Relaxed structures: NiSeTe

Hydrostatic pressure was applied to NiSeTe. The atoms and the lattice relaxed at each pressure.

NiSeTe (P213), relaxed in LDA+U (VASP):
{"group": "P2_13", "cell": {"a": 5.956}, "sites": [["Ni", "4a", 0.0107, 0.4893, 0.5107], ["Se", "4a", 0.1294, 0.6294, 0.8706], ["Te", "4a", 0.136, 0.864, 0.364]]}

NiSeTe (P213), relaxed in SOGGA (VASP):
{"group": "P2_13", "cell": {"a": 6.037}, "sites": [["Ni", "4a", 0.0115, 0.4885, 0.5115], ["Se", "4a", 0.1279, 0.6279, 0.8721], ["Te", "4a", 0.135, 0.865, 0.365]]}

NiSeTe (P213), at 2.5 GPa, relaxed in r2SCAN (VASP) (doubtful: the k-mesh, or the interpolation on it, may be too coarse):
{"group": "P2_13", "cell": {"a": 6.104}, "sites": [["Ni", "4a", 0.0092, 0.4908, 0.5092], ["Se", "4a", 0.1247, 0.6247, 0.8753], ["Te", "4a", 0.1313, 0.8687, 0.3687]]}

NiSeTe (P213), at 2.5 GPa, relaxed in PBEsol (GPAW):
{"group": "P2_13", "cell": {"a": 6.021}, "sites": [["Ni", "4a", 0.0106, 0.4894, 0.5106], ["Se", "4a", 0.1279, 0.6279, 0.8721], ["Te", "4a", 0.1348, 0.8652, 0.3652]]}

NiSeTe (P213), at 2.5 GPa, relaxed in LDA+U (VASP):
{"group": "P2_13", "cell": {"a": 5.914}, "sites": [["Ni", "4a", 0.011, 0.489, 0.511], ["Se", "4a", 0.1298, 0.6298, 0.8702], ["Te", "4a", 0.1366, 0.8634, 0.3634]]}

NiSeTe (P213), at 2.5 GPa, relaxed in SOGGA (VASP):
{"group": "P2_13", "cell": {"a": 5.994}, "sites": [["Ni", "4a", 0.0118, 0.4882, 0.5118], ["Se", "4a", 0.1283, 0.6283, 0.8717], ["Te", "4a", 0.1356, 0.8644, 0.3644]]}

NiSeTe (P213), at 5 GPa, relaxed in r2SCAN (VASP):
{"group": "P2_13", "cell": {"a": 6.055}, "sites": [["Ni", "4a", 0.0098, 0.4902, 0.5098], ["Se", "4a", 0.1257, 0.6257, 0.8743], ["Te", "4a", 0.1327, 0.8673, 0.3673]]}

NiSeTe (P213), at 5 GPa, relaxed in PBEsol (GPAW):
{"group": "P2_13", "cell": {"a": 5.98}, "sites": [["Ni", "4a", 0.011, 0.489, 0.511], ["Se", "4a", 0.1282, 0.6282, 0.8718], ["Te", "4a", 0.1354, 0.8646, 0.3646]]}

NiSeTe (P213), at 5 GPa, relaxed in LDA+U (VASP):
{"group": "P2_13", "cell": {"a": 5.876}, "sites": [["Ni", "4a", 0.0113, 0.4887, 0.5113], ["Se", "4a", 0.1301, 0.6301, 0.8699], ["Te", "4a", 0.137, 0.863, 0.363]]}

NiSeTe (P213), at 5 GPa, relaxed in SOGGA (VASP):
{"group": "P2_13", "cell": {"a": 5.954}, "sites": [["Ni", "4a", 0.0121, 0.4879, 0.5121], ["Se", "4a", 0.1285, 0.6285, 0.8715], ["Te", "4a", 0.136, 0.864, 0.364]]}

NiSeTe (P213), at 7.5 GPa, relaxed in r2SCAN (VASP):
{"group": "P2_13", "cell": {"a": 6.013}, "sites": [["Ni", "4a", 0.0102, 0.4898, 0.5102], ["Se", "4a", 0.1261, 0.6261, 0.8739], ["Te", "4a", 0.1334, 0.8666, 0.3666]]}

NiSeTe (P213), at 7.5 GPa, relaxed in PBEsol (GPAW):
{"group": "P2_13", "cell": {"a": 5.942}, "sites": [["Ni", "4a", 0.0113, 0.4887, 0.5113], ["Se", "4a", 0.1285, 0.6285, 0.8715], ["Te", "4a", 0.1358, 0.8642, 0.3642]]}

NiSeTe (P213), at 7.5 GPa, relaxed in LDA+U (VASP):
{"group": "P2_13", "cell": {"a": 5.841}, "sites": [["Ni", "4a", 0.0115, 0.4885, 0.5115], ["Se", "4a", 0.1304, 0.6304, 0.8696], ["Te", "4a", 0.1374, 0.8626, 0.3626]]}

NiSeTe (P213), at 7.5 GPa, relaxed in SOGGA (VASP):
{"group": "P2_13", "cell": {"a": 5.919}, "sites": [["Ni", "4a", 0.0124, 0.4876, 0.5124], ["Se", "4a", 0.1288, 0.6288, 0.8712], ["Te", "4a", 0.1364, 0.8636, 0.3636]]}
